Relaxed structures: NiCu2Zn

One point defect at a time was put into strained NiCu2Zn: Cu vacancy; Cu-on-Zn antisite. The perfect cell has 32 atoms. Its lattice was held, and the atoms relaxed.

NiCu2Zn (P4/mmm), under -1.6% of biaxial strain in the (001) plane, relaxed in PBEsol (VASP):
{"group": "P4/mmm", "cell": {"a": 3.484, "c": 3.72}, "sites": [["Cu", "2e", 0, 0.5, 0.5], ["Ni", "1a", 0, 0, 0], ["Zn", "1c", 0.5, 0.5, 0]]}

A neutral Cu vacancy in NiCu2Zn (P4/mmm), under -1.6% of biaxial strain in the (001) plane, 32-atom cell, relaxed in PBEsol (VASP):
{"group": "Fmmm", "cell": {"a": 7.439, "b": 13.938, "c": 13.938}, "sites": [["Cu", "4a", 0, 0, 0], ["Cu", "8c", 0, 0.25, 0.25], ["Cu", "8h", 0, 0.2488, 0.5], ["Cu", "8i", 0, 0, 0.2505], ["Cu", "16m", 0, 0.1208, 0.3776], ["Cu", "16m", 0, 0.1254, 0.1241], ["Ni", "16j", 0.25, 0.25, 0.123], ["Ni", "16n", 0.2473, 0, 0.1269], ["Zn", "16k", 0.25, 0.1262, 0.25], ["Zn", "16o", 0.2457, 0.121, 0.5]]}

A neutral Cu-on-Zn antisite in NiCu2Zn (P4/mmm), under -1.6% of biaxial strain in the (001) plane, 32-atom cell, relaxed in PBEsol (VASP):
{"group": "I4/mmm", "cell": {"a": 9.856, "c": 7.439}, "sites": [["Cu", "2a", 0, 0, 0], ["Cu", "16k", 0.1252, 0.3748, 0.25], ["Cu", "16m", 0.1243, 0.1243, 0.2476], ["Ni", "8i", 0, 0.25, 0], ["Ni", "8j", 0, 0.2495, 0.5], ["Zn", "2b", 0, 0, 0.5], ["Zn", "4c", 0, 0.5, 0], ["Zn", "8h", 0.2496, 0.2496, 0.5]]}
